Relaxed structures: K2MnS2

A uniaxial stress strained K2MnS2 along [100]. Positive strain is tensile. The atoms and the rest of the lattice relaxed, so that the only stress is the imposed one.

K2MnS2 (Ibam), -1.5% uniaxial strain along [100], spin-polarized, relaxed in r2SCAN (VASP):
{"group": "Ibam", "cell": {"a": 6.761, "b": 12.754, "c": 6.296}, "sites": [["K", "8j", 0.1613, 0.3519, 0.5], ["Mn", "4a", 0, 0, 0.25], ["S", "8j", 0.1943, 0.1035, 0.5]]}

K2MnS2 (Ibam), -1.5% uniaxial strain along [100], spin-polarized, relaxed in PBEsol (GPAW):
{"group": "Ibam", "cell": {"a": 6.685, "b": 12.597, "c": 6.198}, "sites": [["K", "8j", 0.1624, 0.3523, 0.5], ["Mn", "4a", 0, 0, 0.25], ["S", "8j", 0.1939, 0.1033, 0.5]]}

K2MnS2 (Ibam), -0.75% uniaxial strain along [100], spin-polarized, relaxed in r2SCAN (VASP):
{"group": "Ibam", "cell": {"a": 6.813, "b": 12.712, "c": 6.284}, "sites": [["K", "8j", 0.1601, 0.3523, 0.5], ["Mn", "4a", 0, 0, 0.25], ["S", "8j", 0.1946, 0.1033, 0.5]]}

K2MnS2 (Ibam), -0.75% uniaxial strain along [100], spin-polarized, relaxed in PBEsol (GPAW):
{"group": "Ibam", "cell": {"a": 6.736, "b": 12.555, "c": 6.186}, "sites": [["K", "8j", 0.1612, 0.3527, 0.5], ["Mn", "4a", 0, 0, 0.25], ["S", "8j", 0.1942, 0.1032, 0.5]]}

K2MnS2 (Ibam), +0.75% uniaxial strain along [100], spin-polarized, relaxed in r2SCAN (VASP):
{"group": "Ibam", "cell": {"a": 6.916, "b": 12.631, "c": 6.261}, "sites": [["K", "8j", 0.1576, 0.3529, 0.5], ["Mn", "4a", 0, 0, 0.25], ["S", "8j", 0.195, 0.103, 0.5]]}

K2MnS2 (Ibam), +0.75% uniaxial strain along [100], spin-polarized, relaxed in PBEsol (GPAW):
{"group": "Ibam", "cell": {"a": 6.838, "b": 12.474, "c": 6.162}, "sites": [["K", "8j", 0.1589, 0.3533, 0.5], ["Mn", "4a", 0, 0, 0.25], ["S", "8j", 0.1946, 0.1028, 0.5]]}

K2MnS2 (Ibam), +1.5% uniaxial strain along [100], spin-polarized, relaxed in r2SCAN (VASP):
{"group": "Ibam", "cell": {"a": 6.967, "b": 12.593, "c": 6.249}, "sites": [["K", "8j", 0.1565, 0.3532, 0.5], ["Mn", "4a", 0, 0, 0.25], ["S", "8j", 0.1951, 0.1028, 0.5]]}

K2MnS2 (Ibam), +1.5% uniaxial strain along [100], spin-polarized, relaxed in PBEsol (GPAW):
{"group": "Ibam", "cell": {"a": 6.889, "b": 12.436, "c": 6.15}, "sites": [["K", "8j", 0.1579, 0.3536, 0.5], ["Mn", "4a", 0, 0, 0.25], ["S", "8j", 0.1948, 0.1026, 0.5]]}

K2MnS2 (Ibam), +1.5% uniaxial strain along [100], other dimensions held, spin-polarized, relaxed in r2SCAN (VASP):
{"group": "Ibam", "cell": {"a": 6.967, "b": 12.671, "c": 6.273}, "sites": [["K", "8j", 0.1575, 0.3531, 0.5], ["Mn", "4a", 0, 0, 0.25], ["S", "8j", 0.1944, 0.1025, 0.5]]}

K2MnS2 (Ibam), +1.5% uniaxial strain along [100], other dimensions held, spin-polarized, relaxed in PBEsol (GPAW):
{"group": "Ibam", "cell": {"a": 6.889, "b": 12.514, "c": 6.174}, "sites": [["K", "8j", 0.1591, 0.3534, 0.5], ["Mn", "4a", 0, 0, 0.25], ["S", "8j", 0.1939, 0.1024, 0.5]]}
